Relaxed structures: HfZrO4

Biaxial strain was applied to HfZrO4 in the (001) plane. Positive strain is tensile. Indices refer to the conventional cell of the ordered crystal (Cmmm). On the tetragonal axes of the simpler crystal in which Zr and Hf aren't told apart, (001) is of the type {001}. The atoms and the rest of the lattice relaxed, so that the only stress is the imposed one.

HfZrO4 (Cmmm), -1.5% biaxial strain in the (001) plane, relaxed in PBEsol (VASP):
{"group": "Cmmm", "cell": {"a": 6.725, "b": 6.74, "c": 3.253}, "sites": [["Hf", "2b", 0, 0.5, 0], ["O", "4g", 0.1954, 0, 0], ["O", "4j", 0, 0.3076, 0.5], ["Zr", "2d", 0, 0, 0.5]]}

HfZrO4 (Cmmm), +1.5% biaxial strain in the (001) plane, relaxed in PBEsol (VASP):
{"group": "Cmmm", "cell": {"a": 6.93, "b": 6.945, "c": 3.191}, "sites": [["Hf", "2b", 0, 0.5, 0], ["O", "4g", 0.1966, 0, 0], ["O", "4j", 0, 0.3067, 0.5], ["Zr", "2d", 0, 0, 0.5]]}

HfZrO4 (Cmmm), +3% biaxial strain in the (001) plane, relaxed in PBEsol (VASP):
{"group": "Cmmm", "cell": {"a": 7.032, "b": 7.047, "c": 3.165}, "sites": [["Hf", "2b", 0, 0.5, 0], ["O", "4g", 0.1965, 0, 0], ["O", "4j", 0, 0.307, 0.5], ["Zr", "2d", 0, 0, 0.5]]}

HfZrO4 (Cmmm), +3% biaxial strain in the (001) plane, other dimensions held, relaxed in PBEsol (VASP):
{"group": "Cmmm", "cell": {"a": 7.032, "b": 7.047, "c": 3.22}, "sites": [["Hf", "2b", 0, 0.5, 0], ["O", "4g", 0.1955, 0, 0], ["O", "4j", 0, 0.3081, 0.5], ["Zr", "2d", 0, 0, 0.5]]}
